Relaxed structures: Co2FeSi

Shear strain was applied to Co2FeSi between [001] and [110]. The strain is the decrease of the right angle between them, in hundredths of a radian. Only the atoms relaxed in the strained cells.

Co2FeSi (Fm-3m), spin-polarized, relaxed in optPBE-vdW (VASP):
{"group": "Fm-3m", "cell": {"a": 5.635}, "sites": [["Co", "8c", 0.25, 0.25, 0.25], ["Fe", "4a", 0, 0, 0], ["Si", "4b", 0, 0, 0.5]]}

Co2FeSi (Fm-3m), +1.8% shear strain between [001] and [110], spin-polarized, relaxed in PBEsol (VASP):
{"group": "C2/m", "cell": {"a": 6.733, "b": 3.921, "c": 3.921, "beta": 124.58}, "sites": [["Co", "4i", 0.25, 0, 0.7492], ["Fe", "2a", 0, 0, 0], ["Si", "2d", 0, 0.5, 0.5]]}

Co2FeSi (Fm-3m), +1.8% shear strain between [001] and [110], spin-polarized, relaxed in optPBE-vdW (VASP):
{"group": "C2/m", "cell": {"a": 6.843, "b": 3.985, "c": 3.985, "beta": 124.58}, "sites": [["Co", "4i", 0.25, 0, 0.7492], ["Fe", "2a", 0, 0, 0], ["Si", "2d", 0, 0.5, 0.5]]}

Co2FeSi (Fm-3m), +3.6% shear strain between [001] and [110], spin-polarized, relaxed in PBEsol (VASP):
{"group": "C2/m", "cell": {"a": 6.676, "b": 3.921, "c": 3.921, "beta": 123.88}, "sites": [["Co", "4i", 0.2498, 0, 0.7483], ["Fe", "2a", 0, 0, 0], ["Si", "2d", 0, 0.5, 0.5]]}

Co2FeSi (Fm-3m), +3.6% shear strain between [001] and [110], spin-polarized, relaxed in optPBE-vdW (VASP):
{"group": "C2/m", "cell": {"a": 6.785, "b": 3.985, "c": 3.985, "beta": 123.88}, "sites": [["Co", "4i", 0.2499, 0, 0.7482], ["Fe", "2a", 0, 0, 0], ["Si", "2d", 0, 0.5, 0.5]]}

Co2FeSi (Fm-3m), +5.4% shear strain between [001] and [110], spin-polarized, relaxed in PBEsol (VASP):
{"group": "C2/m", "cell": {"a": 6.618, "b": 3.921, "c": 3.922, "beta": 123.19}, "sites": [["Co", "4i", 0.2496, 0, 0.747], ["Fe", "2a", 0, 0, 0], ["Si", "2d", 0, 0.5, 0.5]]}

Co2FeSi (Fm-3m), +5.4% shear strain between [001] and [110], spin-polarized, relaxed in optPBE-vdW (VASP):
{"group": "C2/m", "cell": {"a": 6.726, "b": 3.985, "c": 3.986, "beta": 123.19}, "sites": [["Co", "4i", 0.2497, 0, 0.7468], ["Fe", "2a", 0, 0, 0], ["Si", "2d", 0, 0.5, 0.5]]}
